Crystal record: LaPtAl3 (I4mm)

LaPtAl3 was modelled from LaAuAl3 (I4mm) by replacing Au by Cu, then replacing Cu by Pt.

We optimised the atoms and lattice with plane-wave PBE, keeping the symmetry. For comparison we relaxed it with the machine-learned potential PET-MAD-S 1.6 and r2SCAN.

Computing times, on virtual CPUs of a shared Intel Xeon (Granite Rapids) server
Method | k-points | One run
PBE | 8×8×8 | 34 s on 1 CPU
r2SCAN | 8×8×8 | 30 s on 1 CPU
PET-MAD-S 1.6 | n/a | under 1 s on 1 CPU
One run is the wall time to compute the 5-atom cell from scratch, at fixed geometry with those k-points, plus any analysis of its bands, orbitals and charges, which differs between methods.

The density of states is a broadened average over interpolated bands, and can be 20% or more from the value at the Fermi level itself.

The crystal is tetragonal (I4mm). Its primitive cell in fractional coordinates:
a, b, c = 4.375, 4.375, 6.211 Å; α, β, γ = 110.62°, 69.38°, 90°
Al 0.4017 0.5983 0.1967
Al 0.2459 0.2541 0.5081
Al 0.7459 0.7541 0.5081
La 0.9911 0.0089 0.0179
Pt 0.6314 0.3686 0.7372

Property | Method and value
Formation energy (eV/atom) | PBE gives −0.857, PET-MAD-S 1.6 gives −0.939, r2SCAN gives −0.929
Volume per atom (Å³) | PBE gives 20.62, PET-MAD-S 1.6 gives 20.41, r2SCAN gives 20.41
Bulk modulus (GPa) | PBE gives 92, PET-MAD-S 1.6 gives 80
Density of states at E_F (states/eV per atom) | PBE gives 0.50, r2SCAN gives 0.46
Shear modulus (GPa) | PBE gives 44, PET-MAD-S 1.6 gives 38
Debye temperature from elasticity (K) | PBE gives 311, PET-MAD-S 1.6 gives 287
Highest phonon at Γ (cm⁻¹) | PBE gives 327, PET-MAD-S 1.6 gives 316, r2SCAN gives 332

It has no band gap in PBE.

At 0 K, PBE finds no imaginary vibration at the zone centre.